Relaxed structures: PtAg3

In PtAg3, one Ag atom in 24 was replaced by Mg or Zn. All runs used one cell of 32 atoms, in which the atoms and the lattice relaxed.

PtAg3 (Pm-3m), relaxed in r2SCAN+D3(BJ):
{"group": "Pm-3m", "cell": {"a": 4.023}, "sites": [["Ag", "3c", 0, 0.5, 0.5], ["Pt", "1a", 0, 0, 0]]}

Mg substituting for Ag in PtAg3 (Pm-3m), 1 in 24, relaxed in r2SCAN:
{"group": "P4/mmm", "cell": {"a": 8.065, "c": 8.166}, "sites": [["Ag", "1b", 0, 0, 0.5], ["Ag", "1c", 0.5, 0.5, 0], ["Ag", "1d", 0.5, 0.5, 0.5], ["Ag", "2e", 0, 0.5, 0.5], ["Ag", "2f", 0, 0.5, 0], ["Ag", "8s", 0, 0.2499, 0.2521], ["Ag", "8t", 0.2503, 0.5, 0.2484], ["Mg", "1a", 0, 0, 0], ["Pt", "4j", 0.2441, 0.2441, 0], ["Pt", "4k", 0.2509, 0.2509, 0.5]]}

Mg substituting for Ag in PtAg3 (Pm-3m), 1 in 24, relaxed in PBEsol:
{"group": "P4/mmm", "cell": {"a": 7.988, "c": 8.071}, "sites": [["Ag", "1b", 0, 0, 0.5], ["Ag", "1c", 0.5, 0.5, 0], ["Ag", "1d", 0.5, 0.5, 0.5], ["Ag", "2e", 0, 0.5, 0.5], ["Ag", "2f", 0, 0.5, 0], ["Ag", "8s", 0, 0.25, 0.2516], ["Ag", "8t", 0.2502, 0.5, 0.2489], ["Mg", "1a", 0, 0, 0], ["Pt", "4j", 0.246, 0.246, 0], ["Pt", "4k", 0.2506, 0.2506, 0.5]]}

Mg substituting for Ag in PtAg3 (Pm-3m), 1 in 24, relaxed in r2SCAN+D3(BJ):
{"group": "P4/mmm", "cell": {"a": 8.008, "c": 8.109}, "sites": [["Ag", "1b", 0, 0, 0.5], ["Ag", "1c", 0.5, 0.5, 0], ["Ag", "1d", 0.5, 0.5, 0.5], ["Ag", "2e", 0, 0.5, 0.5], ["Ag", "2f", 0, 0.5, 0], ["Ag", "8s", 0, 0.2498, 0.2519], ["Ag", "8t", 0.2503, 0.5, 0.2484], ["Mg", "1a", 0, 0, 0], ["Pt", "4j", 0.2443, 0.2443, 0], ["Pt", "4k", 0.2508, 0.2508, 0.5]]}

Mg substituting for Ag in PtAg3 (Pm-3m), 1 in 24, relaxed in HSE06:
{"group": "P4/mmm", "cell": {"a": 8.103, "c": 8.193}, "sites": [["Ag", "1b", 0, 0, 0.5], ["Ag", "1c", 0.5, 0.5, 0], ["Ag", "1d", 0.5, 0.5, 0.5], ["Ag", "2e", 0, 0.5, 0.5], ["Ag", "2f", 0, 0.5, 0], ["Ag", "8s", 0, 0.25, 0.2522], ["Ag", "8t", 0.2503, 0.5, 0.2484], ["Mg", "1a", 0, 0, 0], ["Pt", "4j", 0.2437, 0.2437, 0], ["Pt", "4k", 0.2508, 0.2508, 0.5]]}

Zn substituting for Ag in PtAg3 (Pm-3m), 1 in 24, relaxed in r2SCAN:
{"group": "P4/mmm", "cell": {"a": 8.03, "c": 8.196}, "sites": [["Ag", "1b", 0, 0, 0.5], ["Ag", "1c", 0.5, 0.5, 0], ["Ag", "1d", 0.5, 0.5, 0.5], ["Ag", "2e", 0, 0.5, 0.5], ["Ag", "2f", 0, 0.5, 0], ["Ag", "8s", 0, 0.2489, 0.2524], ["Ag", "8t", 0.2501, 0.5, 0.2469], ["Pt", "4j", 0.2395, 0.2395, 0], ["Pt", "4k", 0.2513, 0.2513, 0.5], ["Zn", "1a", 0, 0, 0]]}

Zn substituting for Ag in PtAg3 (Pm-3m), 1 in 24, relaxed in PBEsol:
{"group": "P4/mmm", "cell": {"a": 7.951, "c": 8.102}, "sites": [["Ag", "1b", 0, 0, 0.5], ["Ag", "1c", 0.5, 0.5, 0], ["Ag", "1d", 0.5, 0.5, 0.5], ["Ag", "2e", 0, 0.5, 0.5], ["Ag", "2f", 0, 0.5, 0], ["Ag", "8s", 0, 0.2488, 0.2517], ["Ag", "8t", 0.25, 0.5, 0.2475], ["Pt", "4j", 0.2415, 0.2415, 0], ["Pt", "4k", 0.2511, 0.2511, 0.5], ["Zn", "1a", 0, 0, 0]]}

Zn substituting for Ag in PtAg3 (Pm-3m), 1 in 24, relaxed in r2SCAN+D3(BJ):
{"group": "P4/mmm", "cell": {"a": 7.974, "c": 8.138}, "sites": [["Ag", "1b", 0, 0, 0.5], ["Ag", "1c", 0.5, 0.5, 0], ["Ag", "1d", 0.5, 0.5, 0.5], ["Ag", "2e", 0, 0.5, 0.5], ["Ag", "2f", 0, 0.5, 0], ["Ag", "8s", 0, 0.2488, 0.2522], ["Ag", "8t", 0.2501, 0.5, 0.247], ["Pt", "4j", 0.2401, 0.2401, 0], ["Pt", "4k", 0.2513, 0.2513, 0.5], ["Zn", "1a", 0, 0, 0]]}

Zn substituting for Ag in PtAg3 (Pm-3m), 1 in 24, relaxed in HSE06:
{"group": "P4/mmm", "cell": {"a": 8.073, "c": 8.216}, "sites": [["Ag", "1b", 0, 0, 0.5], ["Ag", "1c", 0.5, 0.5, 0], ["Ag", "1d", 0.5, 0.5, 0.5], ["Ag", "2e", 0, 0.5, 0.5], ["Ag", "2f", 0, 0.5, 0], ["Ag", "8s", 0, 0.249, 0.2523], ["Ag", "8t", 0.2501, 0.5, 0.2471], ["Pt", "4j", 0.2395, 0.2395, 0], ["Pt", "4k", 0.2512, 0.2512, 0.5], ["Zn", "1a", 0, 0, 0]]}
